Relaxed structures: TiRu2Ni3Al4

The outermost plane of Al on both faces of a (110) film of TiRu2Ni3Al4 was replaced by Si, Ag or Pt. The film has 40 atoms in its cell. They relaxed, at the in-plane lattice that an earlier step gave it.

A (110) film of TiRu2Ni3Al4, about 8 Å thick, relaxed in PBEsol:
40
Lattice="14.2136 0 0 0 4.2184 0 0 0 19.3279" pbc="T T F"
Al 1.343 0 6.439
Ti 4.244 0 6.361
Al 7.161 0 6.412
Al 10.052 0 6.5
Al 12.814 0 6.507
Ru 8.624 2.109 6.503
Ru 5.637 2.109 6.564
Ni 2.647 2.109 6.669
Ni 11.499 2.109 6.692
Ni 14.194 2.109 6.694
Ni 2.724 0 8.513
Ru 5.578 0 8.597
Ru 8.587 0 8.618
Ni 14.199 0 8.604
Ti 4.224 2.109 8.561
Al 7.168 2.109 8.6
Al 9.993 2.109 8.608
Ni 11.467 0 8.654
Al 1.375 2.109 8.692
Al 12.821 2.109 8.658
Al 1.375 0 10.636
Al 7.168 0 10.728
Al 9.993 0 10.72
Al 12.821 0 10.669
Ru 5.578 2.109 10.731
Ru 8.587 2.109 10.71
Ni 11.467 2.109 10.674
Ni 14.199 2.109 10.723
Ti 4.224 0 10.767
Ni 2.724 2.109 10.815
Ni 11.499 0 12.636
Ni 14.194 0 12.634
Ni 2.647 0 12.659
Ru 5.637 0 12.764
Ru 8.624 0 12.824
Al 10.052 2.109 12.828
Al 12.814 2.109 12.821
Al 1.343 2.109 12.889
Al 7.161 2.109 12.916
Ti 4.244 2.109 12.967

A (110) film of TiRu2Ni3Al4, about 8 Å thick, relaxed in r2SCAN:
40
Lattice="14.2136 0 0 0 4.2184 0 0 0 19.3279" pbc="T T F"
Ti 4.228 0 6.337
Al 1.334 0 6.448
Al 7.171 0 6.428
Al 10.064 0 6.513
Al 12.816 0 6.511
Ru 5.639 2.109 6.538
Ru 8.637 2.109 6.476
Ni 2.64 2.109 6.655
Ni 11.51 2.109 6.684
Ni 14.191 2.109 6.684
Ni 2.71 0 8.533
Ru 5.578 0 8.592
Ru 8.596 0 8.619
Ni 14.193 0 8.617
Ti 4.22 2.109 8.551
Al 7.176 2.109 8.585
Al 9.991 2.109 8.593
Al 12.82 2.109 8.648
Ni 11.472 0 8.664
Al 1.365 2.109 8.679
Al 1.365 0 10.649
Al 7.176 0 10.743
Al 9.991 0 10.735
Al 12.82 0 10.68
Ru 5.578 2.109 10.736
Ru 8.596 2.109 10.709
Ni 11.472 2.109 10.664
Ni 14.193 2.109 10.711
Ti 4.22 0 10.777
Ni 2.71 2.109 10.795
Ni 11.51 0 12.644
Ni 14.191 0 12.644
Ni 2.64 0 12.673
Ru 5.639 0 12.79
Al 10.064 2.109 12.815
Al 12.816 2.109 12.817
Ru 8.637 0 12.852
Al 1.334 2.109 12.88
Al 7.171 2.109 12.9
Ti 4.228 2.109 12.99

A (110) film of TiRu2Ni3Al4, about 8 Å thick, with Si for the outermost Al, relaxed in PBEsol:
40
Lattice="14.2136 0 0 0 4.2184 0 0 0 19.6078" pbc="T T F"
Ti 4.285 0 6.48
Si 1.389 0 6.744
Si 7.133 0 6.668
Si 10.023 0 6.727
Ru 5.714 2.109 6.721
Ru 8.66 2.109 6.665
Si 12.799 0 6.791
Ni 2.609 2.109 6.809
Ni 11.463 2.109 6.798
Ni 14.144 2.109 6.834
Ni 2.768 0 8.625
Ru 5.592 0 8.721
Ru 8.584 0 8.712
Ni 11.424 0 8.727
Ni 14.191 0 8.673
Ti 4.222 2.109 8.695
Al 7.164 2.109 8.771
Al 10.007 2.109 8.775
Al 12.805 2.109 8.83
Al 1.373 2.109 8.861
Al 1.373 0 10.747
Al 7.164 0 10.836
Al 10.007 0 10.832
Al 12.805 0 10.778
Ti 4.222 0 10.913
Ru 5.592 2.109 10.887
Ru 8.584 2.109 10.896
Ni 11.424 2.109 10.881
Ni 14.191 2.109 10.935
Ni 2.768 2.109 10.983
Ni 2.609 0 12.798
Ni 11.463 0 12.81
Ni 14.144 0 12.774
Si 12.799 2.109 12.817
Ru 5.714 0 12.887
Ru 8.66 0 12.943
Si 1.389 2.109 12.864
Si 7.133 2.109 12.94
Si 10.023 2.109 12.881
Ti 4.285 2.109 13.127

A (110) film of TiRu2Ni3Al4, about 8 Å thick, with Si for the outermost Al, relaxed in r2SCAN:
40
Lattice="14.2136 0 0 0 4.2184 0 0 0 19.6078" pbc="T T F"
Ti 4.259 0 6.463
Ru 8.675 2.109 6.65
Si 1.378 0 6.738
Si 7.132 0 6.676
Si 10.055 0 6.736
Ru 5.709 2.109 6.698
Si 12.802 0 6.789
Ni 2.602 2.109 6.796
Ni 11.476 2.109 6.79
Ni 14.143 2.109 6.825
Ni 2.75 0 8.629
Ru 5.592 0 8.716
Ru 8.591 0 8.708
Ni 11.433 0 8.739
Ni 14.188 0 8.677
Ti 4.216 2.109 8.689
Al 7.169 2.109 8.761
Al 10.01 2.109 8.766
Al 12.807 2.109 8.823
Al 1.364 2.109 8.854
Al 1.364 0 10.754
Al 7.169 0 10.847
Al 10.01 0 10.842
Al 12.807 0 10.785
Ti 4.216 0 10.918
Ru 5.592 2.109 10.892
Ru 8.591 2.109 10.9
Ni 11.433 2.109 10.869
Ni 14.188 2.109 10.93
Ni 2.75 2.109 10.979
Ni 2.602 0 12.811
Ni 11.476 0 12.818
Ni 14.143 0 12.783
Si 12.802 2.109 12.818
Ru 5.709 0 12.91
Si 1.378 2.109 12.87
Si 7.132 2.109 12.932
Si 10.055 2.109 12.871
Ru 8.675 0 12.958
Ti 4.259 2.109 13.145

A (110) film of TiRu2Ni3Al4, about 8 Å thick, with Ag for the outermost Al, relaxed in PBEsol:
40
Lattice="14.2136 0 0 0 4.2184 0 0 0 19.6078" pbc="T T F"
Ag 7.152 0 5.788
Ag 10.038 0 6.292
Ag 1.393 0 6.437
Ti 4.298 0 6.51
Ag 12.823 0 6.463
Ni 2.799 2.109 6.844
Ru 5.734 2.109 6.779
Ni 0.02 2.109 6.95
Ru 8.404 2.109 6.925
Ni 11.406 2.109 6.985
Ru 8.555 0 8.563
Ni 2.765 0 8.692
Ru 5.573 0 8.674
Ni 11.445 0 8.702
Ti 4.219 2.109 8.729
Ni 0.003 0 8.755
Al 1.391 2.109 8.842
Al 7.093 2.109 8.936
Al 9.999 2.109 8.916
Al 12.813 2.109 8.859
Al 7.093 0 10.672
Al 9.999 0 10.692
Al 12.813 0 10.748
Al 1.391 0 10.766
Ti 4.219 0 10.879
Ni 0.003 2.109 10.852
Ni 2.765 2.109 10.916
Ru 5.573 2.109 10.934
Ni 11.445 2.109 10.905
Ru 8.555 2.109 11.044
Ni 11.406 0 12.623
Ni 0.02 0 12.658
Ru 8.404 0 12.682
Ni 2.799 0 12.764
Ru 5.734 0 12.828
Ti 4.298 2.109 13.097
Ag 12.823 2.109 13.145
Ag 1.393 2.109 13.171
Ag 10.038 2.109 13.316
Ag 7.152 2.109 13.82

A (110) film of TiRu2Ni3Al4, about 8 Å thick, with Ag for the outermost Al, relaxed in r2SCAN:
40
Lattice="14.2136 0 0 0 4.2184 0 0 0 19.6078" pbc="T T F"
Ag 7.147 0 5.54
Ag 10.025 0 6.248
Ag 1.393 0 6.386
Ag 12.819 0 6.388
Ti 4.316 0 6.493
Ru 5.78 2.109 6.745
Ni 2.792 2.109 6.837
Ru 8.35 2.109 6.902
Ni 0.011 2.109 6.958
Ni 11.428 2.109 6.996
Ru 8.574 0 8.568
Ni 2.747 0 8.691
Ru 5.574 0 8.677
Ni 11.456 0 8.68
Ni 14.209 0 8.728
Ti 4.217 2.109 8.714
Al 1.379 2.109 8.852
Al 7.108 2.109 8.944
Al 9.998 2.109 8.912
Al 12.813 2.109 8.878
Al 7.108 0 10.664
Al 9.998 0 10.695
Al 12.813 0 10.729
Al 1.379 0 10.756
Ti 4.217 0 10.894
Ni 2.747 2.109 10.917
Ru 5.574 2.109 10.931
Ni 11.456 2.109 10.927
Ni 14.209 2.109 10.88
Ru 8.574 2.109 11.04
Ni 0.011 0 12.649
Ni 11.428 0 12.612
Ru 8.35 0 12.705
Ni 2.792 0 12.77
Ru 5.78 0 12.863
Ti 4.316 2.109 13.114
Ag 1.393 2.109 13.221
Ag 12.819 2.109 13.219
Ag 10.025 2.109 13.36
Ag 7.147 2.109 14.068

A (110) film of TiRu2Ni3Al4, about 8 Å thick, with Pt for the outermost Al, relaxed in PBEsol:
40
Lattice="14.2136 0 0 0 4.2184 0 0 0 19.6078" pbc="T T F"
Ti 4.2 0 6.519
Pt 7.148 0 6.527
Ni 0.034 2.109 6.568
Ni 2.773 2.109 6.613
Ni 11.481 2.109 6.592
Pt 1.379 0 6.746
Pt 10.179 0 6.698
Ru 5.569 2.109 6.698
Ru 8.534 2.109 6.723
Pt 12.851 0 6.796
Al 12.832 2.109 8.547
Al 1.344 2.109 8.557
Ru 5.548 0 8.73
Ru 8.571 0 8.741
Ti 4.159 2.109 8.686
Al 10.05 2.109 8.667
Al 7.103 2.109 8.77
Ni 2.679 0 8.927
Ni 11.486 0 9.02
Ni 0.002 0 9.052
Ni 0.002 2.109 10.556
Ni 11.486 2.109 10.588
Ni 2.679 2.109 10.681
Al 7.103 0 10.838
Ti 4.159 0 10.922
Al 10.05 0 10.941
Ru 5.548 2.109 10.878
Ru 8.571 2.109 10.866
Al 1.344 0 11.051
Al 12.832 0 11.061
Pt 12.851 2.109 12.811
Ru 5.569 0 12.91
Ru 8.534 0 12.884
Pt 1.379 2.109 12.862
Pt 10.179 2.109 12.91
Ni 0.034 0 13.04
Ni 2.773 0 12.995
Ni 11.481 0 13.016
Ti 4.2 2.109 13.089
Pt 7.148 2.109 13.08

A (110) film of TiRu2Ni3Al4, about 8 Å thick, with Pt for the outermost Al, relaxed in r2SCAN:
40
Lattice="14.2136 0 0 0 4.2184 0 0 0 19.6078" pbc="T T F"
Ti 4.205 0 6.489
Pt 7.151 0 6.493
Ni 0.038 2.109 6.564
Ni 2.77 2.109 6.599
Ni 11.474 2.109 6.601
Pt 1.388 0 6.726
Pt 10.183 0 6.66
Ru 5.57 2.109 6.682
Ru 8.543 2.109 6.719
Pt 12.853 0 6.774
Al 12.83 2.109 8.544
Al 1.335 2.109 8.554
Ru 5.549 0 8.726
Ru 8.58 0 8.723
Ti 4.154 2.109 8.68
Al 10.044 2.109 8.683
Al 7.113 2.109 8.778
Ni 2.656 0 8.935
Ni 11.493 0 9.012
Ni 14.206 0 9.05
Ni 11.493 2.109 10.595
Ni 14.206 2.109 10.558
Ni 2.656 2.109 10.673
Al 7.113 0 10.83
Ti 4.154 0 10.928
Al 10.044 0 10.925
Ru 5.549 2.109 10.882
Ru 8.58 2.109 10.885
Al 1.335 0 11.054
Al 12.83 0 11.064
Pt 12.853 2.109 12.833
Ru 5.57 0 12.926
Ru 8.543 0 12.888
Pt 1.388 2.109 12.882
Pt 10.183 2.109 12.948
Ni 0.038 0 13.044
Ni 2.77 0 13.009
Ni 11.474 0 13.006
Ti 4.205 2.109 13.119
Pt 7.151 2.109 13.115
